Computed properties of PtCuO2 (R-3m)

This crystal was derived from PtCoO2 (R-3m) by replacing Co by Cu.

r2SCAN: meta-GGA DFT (VASP), gave the structure
PBEsol: plane-wave DFT (VASP), relaxed for itself
RPA@r2SCAN: random-phase approximation (VASP), at the r2SCAN geometry

Computing times, on virtual CPUs of a shared Intel Xeon server
Method | k-points | One run
r2SCAN (VASP) | 15×15×15 | not given
r2SCAN (GPAW) | 15×15×15 | 17 min on 6 CPUs
PBEsol (VASP) | 15×15×15 | not given
TM (VASP) | 15×15×15 | not given
RPA@r2SCAN (VASP) | n/a | not given
PBEsol+DMFT (w2dynamics) | 18×18×18 | not given
One run is the wall time to compute the 4-atom cell from scratch, at fixed geometry with those k-points, plus any analysis of its bands, orbitals and charges, which differs between methods. The RPA's time for a cell covers about twenty starts of its program, on the primitive cell and several k-meshes, which count as one run. DMFT's k-points and times are for primitive cells, which can have fewer atoms, and one run covers its bands and all the iterations of its loop.

The RPA's numerical error is about 5 meV per atom in a crystal with a clear gap and 15 in one without (40 in a magnetic metal), or at times three times that, so it doesn't resolve smaller differences. The Fermi velocity is from interpolated bands, which at times puts it 10 to 20% too low. The density of states is a broadened average over interpolated bands, and can be 20% or more from the value at the Fermi level itself.

The crystal is trigonal (R-3m). Its primitive cell in POSCAR format:
PtCuO2
1.0
2.9121 0 0
-1.4561 -2.522 0
0 1.6813 -6.0156
O Cu Pt
2 1 1
Direct
0.6078 0.2156 0.8233
0.3922 0.7844 0.1767
0 0 0
0.5 0 0.5

Property | r2SCAN | PBEsol | RPA@r2SCAN
Formation energy (eV/atom) | −0.589 | −0.526 | −0.456
Volume per atom (Å³) | 11.04 | 10.90 | n/a
Density of states at E_F (states/eV per atom) | 0.83 | 0.84 | n/a
Highest phonon at Γ (cm⁻¹) | n/a | 613 | n/a
Mean Fermi velocity (10⁵ m/s) | 3.3 | 3.4 | n/a

It has no band gap in r2SCAN, and the states at the Fermi level are mainly Cu d, Pt d and O p. In GPAW, r2SCAN gives a formation energy of −0.537 eV/atom. With 20×20×20 k-points in place of 15×15×15, r2SCAN gives a mean Fermi velocity of 3.6 × 10⁵ m/s. The hybrid HSE06 in the program VASP has no result, as it failed a test of convergence. Dynamical mean-field theory (PBEsol+DMFT in w2dynamics; U = 9.4 eV and J = 0.98 eV on Cu d; a static U of 8 eV on O p) describes the paramagnet at 600 K. Such results depend on U and J, and some true Mott insulators stay metals. The paramagnet is a Fermi liquid. It has a mass enhancement of 1.9 and no large unscreened d moment.

At 0 K, PBEsol finds no imaginary vibration at the zone centre.